Relaxed structures: Ti2Al

In Ti2Al, every Al atom was replaced by Zn, In or Sn. Each began in the structure of Ti2Al, and the atoms and the lattice relaxed within its symmetry.

Ti2Al (P63/mmc), relaxed in AM05 (VASP):
{"group": "P6_3/mmc", "cell": {"a": 4.519, "c": 5.46}, "sites": [["Al", "2d", "1/3", "2/3", 0.75], ["Ti", "2a", 0, 0, 0], ["Ti", "2c", "1/3", "2/3", 0.25]]}

Ti2Al (P63/mmc), relaxed in vdW-DF3-opt2 (Quantum ESPRESSO):
{"group": "P6_3/mmc", "cell": {"a": 4.533, "c": 5.479}, "sites": [["Al", "2d", "1/3", "2/3", 0.75], ["Ti", "2a", 0, 0, 0], ["Ti", "2c", "1/3", "2/3", 0.25]]}

Ti2Al (P63/mmc), relaxed in r2SCAN+D3(BJ) (our DFT code):
{"group": "P6_3/mmc", "cell": {"a": 4.515, "c": 5.481}, "sites": [["Al", "2d", "1/3", "2/3", 0.75], ["Ti", "2a", 0, 0, 0], ["Ti", "2c", "1/3", "2/3", 0.25]]}

Ti2Al (P63/mmc), relaxed in HSE06 (our DFT code):
{"group": "P6_3/mmc", "cell": {"a": 4.524, "c": 5.523}, "sites": [["Al", "2d", "1/3", "2/3", 0.75], ["Ti", "2a", 0, 0, 0], ["Ti", "2c", "1/3", "2/3", 0.25]]}

Ti2Al (P63/mmc), relaxed in HISS (our DFT code):
{"group": "P6_3/mmc", "cell": {"a": 4.515, "c": 5.496}, "sites": [["Al", "2d", "1/3", "2/3", 0.75], ["Ti", "2a", 0, 0, 0], ["Ti", "2c", "1/3", "2/3", 0.25]]}

Ti2Al (P63/mmc), relaxed in LDA (SIESTA):
{"group": "P6_3/mmc", "cell": {"a": 4.484, "c": 5.405}, "sites": [["Al", "2d", "1/3", "2/3", 0.75], ["Ti", "2a", 0, 0, 0], ["Ti", "2c", "1/3", "2/3", 0.25]]}

Ti2Zn (P63/mmc), relaxed in PBEsol (our DFT code):
{"group": "P6_3/mmc", "cell": {"a": 4.455, "c": 5.422}, "sites": [["Ti", "2a", 0, 0, 0], ["Ti", "2c", "1/3", "2/3", 0.25], ["Zn", "2d", "1/3", "2/3", 0.75]]}

Ti2Zn (P63/mmc), relaxed in AM05 (VASP):
{"group": "P6_3/mmc", "cell": {"a": 4.458, "c": 5.425}, "sites": [["Ti", "2a", 0, 0, 0], ["Ti", "2c", "1/3", "2/3", 0.25], ["Zn", "2d", "1/3", "2/3", 0.75]]}

Ti2Zn (P63/mmc), relaxed in r2SCAN+D3(BJ) (our DFT code) (doubtful: a missing or small moment may come from starting with too little spin, or none):
{"group": "P6_3/mmc", "cell": {"a": 4.457, "c": 5.441}, "sites": [["Ti", "2a", 0, 0, 0], ["Ti", "2c", "1/3", "2/3", 0.25], ["Zn", "2d", "1/3", "2/3", 0.75]]}

Ti2Zn (P63/mmc), relaxed in HSE06 (our DFT code) (doubtful: a missing or small moment may come from starting with too little spin, or none):
{"group": "P6_3/mmc", "cell": {"a": 4.489, "c": 5.52}, "sites": [["Ti", "2a", 0, 0, 0], ["Ti", "2c", "1/3", "2/3", 0.25], ["Zn", "2d", "1/3", "2/3", 0.75]]}

Ti2Zn (P63/mmc), relaxed in HISS (our DFT code) (doubtful: a missing or small moment may come from starting with too little spin, or none):
{"group": "P6_3/mmc", "cell": {"a": 4.482, "c": 5.495}, "sites": [["Ti", "2a", 0, 0, 0], ["Ti", "2c", "1/3", "2/3", 0.25], ["Zn", "2d", "1/3", "2/3", 0.75]]}

Ti2Zn (P63/mmc), relaxed in LDA (SIESTA):
{"group": "P6_3/mmc", "cell": {"a": 4.407, "c": 5.357}, "sites": [["Ti", "2a", 0, 0, 0], ["Ti", "2c", "1/3", "2/3", 0.25], ["Zn", "2d", "1/3", "2/3", 0.75]]}

Ti2In (P63/mmc), relaxed in AM05 (VASP):
{"group": "P6_3/mmc", "cell": {"a": 4.698, "c": 5.614}, "sites": [["In", "2d", "1/3", "2/3", 0.75], ["Ti", "2a", 0, 0, 0], ["Ti", "2c", "1/3", "2/3", 0.25]]}

Ti2In (P63/mmc), relaxed in vdW-DF3-opt2 (Quantum ESPRESSO):
{"group": "P6_3/mmc", "cell": {"a": 4.72, "c": 5.635}, "sites": [["In", "2d", "1/3", "2/3", 0.75], ["Ti", "2a", 0, 0, 0], ["Ti", "2c", "1/3", "2/3", 0.25]]}

Ti2In (P63/mmc), relaxed in r2SCAN+D3(BJ) (our DFT code):
{"group": "P6_3/mmc", "cell": {"a": 4.703, "c": 5.648}, "sites": [["In", "2d", "1/3", "2/3", 0.75], ["Ti", "2a", 0, 0, 0], ["Ti", "2c", "1/3", "2/3", 0.25]]}

Ti2In (P63/mmc), relaxed in HSE06 (our DFT code):
{"group": "P6_3/mmc", "cell": {"a": 4.713, "c": 5.696}, "sites": [["In", "2d", "1/3", "2/3", 0.75], ["Ti", "2a", 0, 0, 0], ["Ti", "2c", "1/3", "2/3", 0.25]]}

Ti2In (P63/mmc), relaxed in HISS (our DFT code):
{"group": "P6_3/mmc", "cell": {"a": 4.697, "c": 5.675}, "sites": [["In", "2d", "1/3", "2/3", 0.75], ["Ti", "2a", 0, 0, 0], ["Ti", "2c", "1/3", "2/3", 0.25]]}

Ti2In (P63/mmc), relaxed in LDA (SIESTA):
{"group": "P6_3/mmc", "cell": {"a": 4.665, "c": 5.557}, "sites": [["In", "2d", "1/3", "2/3", 0.75], ["Ti", "2a", 0, 0, 0], ["Ti", "2c", "1/3", "2/3", 0.25]]}

Ti2Sn (P63/mmc), relaxed in AM05 (VASP):
{"group": "P6_3/mmc", "cell": {"a": 4.693, "c": 5.569}, "sites": [["Sn", "2d", "1/3", "2/3", 0.75], ["Ti", "2a", 0, 0, 0], ["Ti", "2c", "1/3", "2/3", 0.25]]}

Ti2Sn (P63/mmc), relaxed in r2SCAN+D3(BJ) (our DFT code):
{"group": "P6_3/mmc", "cell": {"a": 4.699, "c": 5.582}, "sites": [["Sn", "2d", "1/3", "2/3", 0.75], ["Ti", "2a", 0, 0, 0], ["Ti", "2c", "1/3", "2/3", 0.25]]}

Ti2Sn (P63/mmc), relaxed in LDA (SIESTA):
{"group": "P6_3/mmc", "cell": {"a": 4.665, "c": 5.523}, "sites": [["Sn", "2d", "1/3", "2/3", 0.75], ["Ti", "2a", 0, 0, 0], ["Ti", "2c", "1/3", "2/3", 0.25]]}

Ti2Zn (P63/mmc), held on the lattice of Ti2Al, spin-polarized, relaxed in r2SCAN (our DFT code):
{"group": "P6_3/mmc", "cell": {"a": 4.543, "c": 5.523}, "sites": [["Ti", "2a", 0, 0, 0], ["Ti", "2c", "1/3", "2/3", 0.25], ["Zn", "2d", "1/3", "2/3", 0.75]]}

Ti2Zn (P63/mmc), held on the lattice of Ti2Al, spin-polarized, relaxed in PBEsol (our DFT code):
{"group": "P6_3/mmc", "cell": {"a": 4.518, "c": 5.463}, "sites": [["Ti", "2a", 0, 0, 0], ["Ti", "2c", "1/3", "2/3", 0.25], ["Zn", "2d", "1/3", "2/3", 0.75]]}

Ti2Zn (P63/mmc), held on the lattice of Ti2Al, spin-polarized, relaxed in AM05 (VASP):
{"group": "P6_3/mmc", "cell": {"a": 4.519, "c": 5.46}, "sites": [["Ti", "2a", 0, 0, 0], ["Ti", "2c", "1/3", "2/3", 0.25], ["Zn", "2d", "1/3", "2/3", 0.75]]}

Ti2Zn (P63/mmc), held on the lattice of Ti2Al, spin-polarized, relaxed in r2SCAN+D3(BJ) (our DFT code):
{"group": "P6_3/mmc", "cell": {"a": 4.515, "c": 5.481}, "sites": [["Ti", "2a", 0, 0, 0], ["Ti", "2c", "1/3", "2/3", 0.25], ["Zn", "2d", "1/3", "2/3", 0.75]]}

Ti2Zn (P63/mmc), held on the lattice of Ti2Al, spin-polarized, relaxed in HSE06 (our DFT code):
{"group": "P6_3/mmc", "cell": {"a": 4.524, "c": 5.522}, "sites": [["Ti", "2a", 0, 0, 0], ["Ti", "2c", "1/3", "2/3", 0.25], ["Zn", "2d", "1/3", "2/3", 0.75]]}

Ti2Zn (P63/mmc), held on the lattice of Ti2Al, spin-polarized, relaxed in HISS (our DFT code):
{"group": "P6_3/mmc", "cell": {"a": 4.514, "c": 5.497}, "sites": [["Ti", "2a", 0, 0, 0], ["Ti", "2c", "1/3", "2/3", 0.25], ["Zn", "2d", "1/3", "2/3", 0.75]]}

Ti2Zn (P63/mmc), held on the lattice of Ti2Al, spin-polarized, relaxed in LDA (SIESTA):
{"group": "P6_3/mmc", "cell": {"a": 4.484, "c": 5.405}, "sites": [["Ti", "2a", 0, 0, 0], ["Ti", "2c", "1/3", "2/3", 0.25], ["Zn", "2d", "1/3", "2/3", 0.75]]}
